Relaxed structures: CoPd2Ni

Films of CoPd2Ni with (110) faces were cut to different thicknesses. Each has the bulk's composition, and bare surfaces. Indices refer to the conventional cell of the ordered crystal (Pmmm). On the tetragonal axes of the simpler crystal in which Co and Ni aren't told apart, (110) is of the type {101}. The in-plane lattice was held at the bulk's, and all atoms relaxed.

CoPd2Ni (Pmmm), spin-polarized, relaxed in LDA (SIESTA):
{"group": "Pmmm", "cell": {"a": 2.618, "b": 3.568, "c": 5.237}, "sites": [["Co", "1c", 0, 0, 0.5], ["Ni", "1a", 0, 0, 0], ["Pd", "2t", 0.5, 0.5, 0.2506]]}

The (110) surface of CoPd2Ni (Pmmm), 4.3 Å film, spin-polarized, relaxed in PBEsol (Quantum ESPRESSO):
8
Lattice="5.3025 0 0 0 4.4761 0 0 0 15.1332" pbc="T T F"
Pd 1.329 0.671 6.437
Pd 3.973 0.671 6.437
Ni 0 2.89 6.616
Co 2.651 2.88 6.653
Ni 0 1.374 8.517
Co 2.651 1.383 8.48
Pd 1.329 3.592 8.696
Pd 3.973 3.592 8.696

The (110) surface of CoPd2Ni (Pmmm), 4.3 Å film, spin-polarized, relaxed in LDA (SIESTA):
8
Lattice="5.2371 0 0 0 4.4257 0 0 0 15.1332" pbc="T T F"
Pd 1.311 0.659 6.452
Pd 3.926 0.659 6.452
Ni 0 2.851 6.632
Co 2.619 2.845 6.663
Ni 0 1.364 8.502
Co 2.619 1.37 8.47
Pd 1.311 3.556 8.681
Pd 3.926 3.556 8.681

The (110) surface of CoPd2Ni (Pmmm), 6.4 Å film, spin-polarized, relaxed in PBEsol (Quantum ESPRESSO):
12
Lattice="5.3025 0 0 0 4.4761 0 0 0 17.2663" pbc="T T F"
Pd 1.328 0.7 6.484
Pd 3.975 0.7 6.484
Ni 0 2.879 6.567
Co 2.651 2.878 6.596
Ni 0 1.35 8.633
Co 2.651 1.35 8.633
Pd 1.328 3.588 8.633
Pd 3.974 3.588 8.633
Ni 0 4.297 10.699
Co 2.651 4.298 10.67
Pd 1.328 2 10.782
Pd 3.975 2 10.782

The (110) surface of CoPd2Ni (Pmmm), 6.4 Å film, spin-polarized, relaxed in LDA (SIESTA):
12
Lattice="5.2371 0 0 0 4.4257 0 0 0 17.2663" pbc="T T F"
Pd 1.311 0.68 6.504
Pd 3.926 0.68 6.504
Ni 0 2.837 6.602
Co 2.619 2.833 6.628
Ni 0 1.335 8.633
Co 2.619 1.335 8.633
Pd 1.309 3.548 8.633
Pd 3.928 3.548 8.633
Co 2.619 4.263 10.638
Ni 0 4.258 10.664
Pd 1.311 1.99 10.762
Pd 3.926 1.99 10.762

The (110) surface of CoPd2Ni (Pmmm), 8.5 Å film, spin-polarized, relaxed in PBEsol (Quantum ESPRESSO):
16
Lattice="5.3025 0 0 0 4.4761 0 0 0 19.3995" pbc="T T F"
Pd 1.326 0.706 6.437
Pd 3.976 0.706 6.437
Ni 0 2.911 6.6
Co 2.651 2.91 6.628
Ni 0 1.417 8.548
Co 2.651 1.439 8.514
Pd 1.331 3.681 8.692
Pd 3.971 3.681 8.692
Pd 1.331 1.932 10.708
Pd 3.971 1.932 10.708
Ni 0 4.197 10.851
Co 2.651 4.175 10.885
Ni 0 2.702 12.799
Co 2.651 2.703 12.771
Pd 1.326 0.431 12.963
Pd 3.976 0.431 12.963

The (110) surface of CoPd2Ni (Pmmm), 8.5 Å film, spin-polarized, relaxed in LDA (SIESTA):
16
Lattice="5.2371 0 0 0 4.4257 0 0 0 19.3995" pbc="T T F"
Pd 1.309 0.702 6.472
Pd 3.928 0.702 6.472
Ni 0 2.887 6.65
Co 2.619 2.882 6.673
Co 2.619 1.43 8.528
Ni 0 1.408 8.558
Pd 1.313 3.649 8.708
Pd 3.924 3.649 8.708
Pd 1.313 1.901 10.691
Pd 3.924 1.901 10.691
Ni 0 4.142 10.842
Co 2.619 4.12 10.871
Ni 0 2.663 12.75
Co 2.619 2.668 12.726
Pd 1.309 0.423 12.927
Pd 3.928 0.423 12.927
